Relaxed structures: InAl5P2As4

One point defect at a time was put into InAl5P2As4: In-on-Al antisite (site 4 of 5); Al-on-As antisite (site 1 of 4); As vacancy (site 3 of 4). The perfect cell has 24 atoms. Its lattice was held, and the atoms relaxed.

InAl5P2As4 (P1), relaxed in r2SCAN+D3(BJ)-ATM:
24
Lattice="-0.0037 3.9963 6.5609 0.0037 3.9963 -6.5609 -10.371 -1.9981 0.0058" pbc="T T T"
As -8.193 1.998 -4.117
P -4.47 3.997 -4.149
In -5.723 1.998 -3.278
Al -2.291 3.995 -3.309
Al -9.266 3.996 -3.215
P -9.221 0 -0.825
P -9.221 3.997 -0.825
As -2.282 3.996 -0.848
As -5.786 1.998 -0.668
As -5.786 5.995 -0.668
Al -8.156 1.998 -0.016
Al -1.1 1.998 -0.036
Al -8.156 5.995 -0.016
Al -1.1 5.994 -0.036
Al -4.572 0 0.062
Al -4.572 3.996 0.062
As -8.196 1.998 2.444
As -1.157 1.997 2.43
P -4.474 3.997 2.412
As -1.157 5.993 2.43
In -5.727 1.998 3.283
Al -9.27 3.996 3.346
Al -2.294 3.995 3.252
As -2.286 3.996 5.713

A neutral In-on-Al antisite (site 4 of 5) in InAl5P2As4 (P1), 24-atom cell, relaxed in r2SCAN:
24
Lattice="-0.0036 4.0103 6.5874 0.0036 4.0102 -6.5873 -10.4055 -2.0052 0.0057" pbc="T T T"
P -4.479 4.021 -4.171
As -8.223 2.004 -4.121
In -5.727 2.005 -3.331
Al -2.296 4.01 -3.327
Al -9.317 4.011 -3.23
P -9.328 -0.091 -0.854
As -2.269 4.021 -0.862
P -9.318 4.101 -0.859
As -5.671 2.009 -0.729
As -5.807 6.013 -0.64
In -8.17 2.005 -0.008
Al -1.143 1.988 -0.04
Al -8.196 6.015 -0.009
Al -1.124 6.032 -0.036
Al -4.573 -0.01 0.066
Al -4.551 4.022 0.059
As -1.171 2.006 2.427
P -4.484 4.001 2.41
As -1.17 6.013 2.432
As -8.199 2.006 2.583
In -5.712 2.007 3.336
Al -2.306 4.009 3.26
Al -9.321 4.009 3.362
As -2.314 3.999 5.724

A neutral In-on-Al antisite (site 4 of 5) in InAl5P2As4 (P1), 24-atom cell, relaxed in PBEsol:
24
Lattice="-0.0035 4.006 6.5717 0.0035 4.006 -6.5717 -10.3899 -2.003 0.0056" pbc="T T T"
P -4.478 4.018 -4.157
As -8.206 2.002 -4.113
In -5.717 2.003 -3.327
Al -2.294 4.005 -3.321
Al -9.301 4.003 -3.221
As -2.265 4.017 -0.86
P -9.301 4.092 -0.854
P -9.311 -0.086 -0.849
As -5.669 2.007 -0.731
As -5.8 6.006 -0.638
In -8.16 2.003 -0.005
Al -1.14 1.987 -0.042
Al -8.186 6.009 -0.014
Al -1.119 6.025 -0.039
Al -4.569 -0.009 0.065
Al -4.545 4.017 0.058
As -1.169 2.003 2.42
P -4.483 3.995 2.407
As -1.168 6.005 2.425
As -8.181 2.004 2.581
In -5.7 2.005 3.331
Al -2.304 4.004 3.25
Al -9.304 4.008 3.356
As -2.31 3.995 5.71

A neutral In-on-Al antisite (site 4 of 5) in InAl5P2As4 (P1), 24-atom cell, relaxed in r2SCAN+D3(BJ)-ATM:
24
Lattice="-0.0037 3.9963 6.5609 0.0037 3.9963 -6.5609 -10.371 -1.9981 0.0058" pbc="T T T"
P -4.463 4.007 -4.153
As -8.196 1.997 -4.104
In -5.709 1.998 -3.319
Al -2.287 3.996 -3.313
Al -9.286 3.996 -3.217
P -9.298 -0.091 -0.85
As -2.261 4.007 -0.858
P -9.288 4.087 -0.855
As -5.653 2.002 -0.725
As -5.789 5.992 -0.636
In -8.144 1.998 -0.009
Al -1.14 1.981 -0.04
Al -8.169 5.994 -0.009
Al -1.12 6.011 -0.036
Al -4.558 -0.01 0.064
Al -4.535 4.008 0.057
As -1.167 1.999 2.417
P -4.469 3.987 2.4
As -1.166 5.992 2.422
As -8.171 1.999 2.573
Al -2.297 3.995 3.247
In -5.692 2 3.324
Al -9.289 3.996 3.348
As -2.307 3.985 5.701

A neutral Al-on-As antisite (site 1 of 4) in InAl5P2As4 (P1), 24-atom cell, spin-polarized, relaxed in r2SCAN:
24
Lattice="-0.0036 4.0103 6.5874 0.0036 4.0102 -6.5873 -10.4055 -2.0052 0.0057" pbc="T T T"
P -4.505 4.02 -4.169
As -8.206 2.003 -4.129
In -5.729 2.007 -3.28
Al -9.283 4.018 -3.266
Al -2.346 4.059 -3.287
P -9.21 4.016 -0.89
As -2.302 4.001 -0.85
P -9.214 0.005 -0.743
As -5.798 2.003 -0.667
As -5.796 6.012 -0.667
Al -1.071 6.01 -0.153
Al -1.099 2.002 -0.062
Al -8.17 2.038 -0.005
Al -8.165 5.993 -0.001
Al -4.587 -0.003 0.066
Al -4.588 4.006 0.073
As -1.157 1.997 2.415
P -4.533 3.983 2.425
Al -1.135 6 2.372
As -8.269 2.047 2.452
In -5.798 1.988 3.304
Al -2.369 3.944 3.291
Al -9.234 4.044 3.481
As -2.302 4.012 5.733

A neutral Al-on-As antisite (site 1 of 4) in InAl5P2As4 (P1), 24-atom cell, spin-polarized, relaxed in PBEsol (doubtful):
24
Lattice="-0.0035 4.006 6.5717 0.0035 4.006 -6.5717 -10.3899 -2.003 0.0056" pbc="T T T"
P -4.481 3.998 -4.165
As -8.187 2.006 -4.108
In -5.715 2.001 -3.267
Al -9.256 4.039 -3.272
Al -2.307 4.02 -3.301
Al -9.235 0.088 -3.013
P -9.214 4.023 -0.901
As -2.306 3.982 -0.876
P -9.186 0.016 -0.671
As -5.804 1.997 -0.66
As -5.794 5.998 -0.682
Al -1.094 5.995 -0.161
Al -1.103 1.994 -0.073
Al -8.171 2.07 0.013
Al -8.157 5.973 0.006
Al -4.59 -0.01 0.059
Al -4.583 3.997 0.055
Al -1.07 5.933 2.337
As -1.151 1.988 2.401
P -4.531 3.981 2.407
As -8.277 2.111 2.468
In -5.782 1.978 3.279
Al -2.371 3.929 3.278
As -2.314 4.005 5.707

A neutral Al-on-As antisite (site 1 of 4) in InAl5P2As4 (P1), 24-atom cell, spin-polarized, relaxed in r2SCAN+D3(BJ)-ATM:
24
Lattice="-0.0037 3.9963 6.5609 0.0037 3.9963 -6.5609 -10.371 -1.9981 0.0058" pbc="T T T"
P -4.492 4.007 -4.151
As -8.183 1.992 -4.112
In -5.713 1.999 -3.267
Al -9.252 4.002 -3.254
Al -2.339 4.044 -3.275
P -9.177 4.003 -0.887
As -2.292 3.988 -0.846
P -9.182 0.004 -0.737
As -5.779 1.996 -0.663
As -5.777 5.991 -0.664
Al -1.065 5.992 -0.155
Al -1.094 1.996 -0.062
Al -8.142 2.031 -0.006
Al -8.137 5.971 0
Al -4.571 -0.003 0.066
Al -4.571 3.993 0.07
As -8.243 2.039 2.441
As -1.153 1.991 2.405
P -4.517 3.97 2.415
Al -1.133 5.98 2.36
In -5.781 1.983 3.291
Al -2.359 3.932 3.279
Al -9.207 4.026 3.469
As -2.295 4 5.711

A neutral As vacancy (site 3 of 4) in InAl5P2As4 (P1), 24-atom cell, spin-polarized, relaxed in r2SCAN:
23
Lattice="-0.0036 4.0103 6.5874 0.0036 4.0102 -6.5873 -10.4055 -2.0052 0.0057" pbc="T T T"
As -8.172 2.011 -4.143
P -4.581 3.836 -4.023
Al -9.289 4.033 -3.358
Al -2.335 4.001 -3.338
In -5.94 2.007 -2.545
P -9.236 -0.029 -0.932
P -9.208 4.041 -0.938
As -2.285 4.021 -0.85
As -5.833 6.019 -0.769
Al -8.075 2.001 -0.306
Al -1.085 2.014 -0.051
Al -1.049 6.011 -0.055
Al -8.176 6.021 -0.016
Al -4.507 -0.215 0.215
Al -4.518 4.214 0.205
As -8.16 2.001 2.223
As -1.207 2.018 2.421
As -1.17 6.003 2.423
P -4.606 4.181 2.557
In -5.705 1.999 3.168
Al -9.273 3.988 3.232
Al -2.367 4.02 3.253
As -2.284 4.006 5.744

A neutral As vacancy (site 3 of 4) in InAl5P2As4 (P1), 24-atom cell, spin-polarized, relaxed in PBEsol:
23
Lattice="-0.0035 4.006 6.5717 0.0035 4.006 -6.5717 -10.3899 -2.003 0.0056" pbc="T T T"
As -8.136 2.003 -4.111
P -4.594 3.824 -4.024
Al -9.27 4.024 -3.34
Al -2.345 3.997 -3.347
In -5.902 2.012 -2.524
P -9.213 -0.036 -0.925
P -9.186 4.025 -0.926
As -2.287 4.008 -0.858
As -5.828 6.016 -0.773
Al -8.039 1.988 -0.302
Al -1.076 2.007 -0.058
Al -1.051 6 -0.06
Al -8.165 6.006 -0.005
Al -4.542 -0.14 0.188
Al -4.506 4.221 0.212
As -8.15 1.993 2.217
As -1.201 2.012 2.413
As -1.169 5.995 2.415
P -4.613 4.181 2.56
In -5.699 1.991 3.158
Al -9.255 3.977 3.23
Al -2.366 4.012 3.239
As -2.289 4.001 5.727

A neutral As vacancy (site 3 of 4) in InAl5P2As4 (P1), 24-atom cell, spin-polarized, relaxed in r2SCAN+D3(BJ)-ATM:
23
Lattice="-0.0037 3.9963 6.5609 0.0037 3.9963 -6.5609 -10.371 -1.9981 0.0058" pbc="T T T"
As -8.139 2.005 -4.123
P -4.568 3.819 -4.006
Al -9.257 4.02 -3.345
Al -2.327 3.987 -3.325
In -5.916 2 -2.522
P -9.203 -0.028 -0.928
P -9.177 4.027 -0.934
As -2.282 4.006 -0.846
As -5.817 5.998 -0.765
Al -8.038 1.995 -0.308
Al -1.08 2.008 -0.052
Al -1.047 5.989 -0.056
Al -8.15 6.001 -0.014
Al -4.498 -0.207 0.211
Al -4.514 4.187 0.199
As -8.131 1.994 2.209
As -1.203 2.01 2.411
As -1.164 5.982 2.412
P -4.594 4.17 2.548
In -5.687 1.993 3.156
Al -9.239 3.973 3.219
Al -2.359 4.006 3.239
As -2.278 3.993 5.721
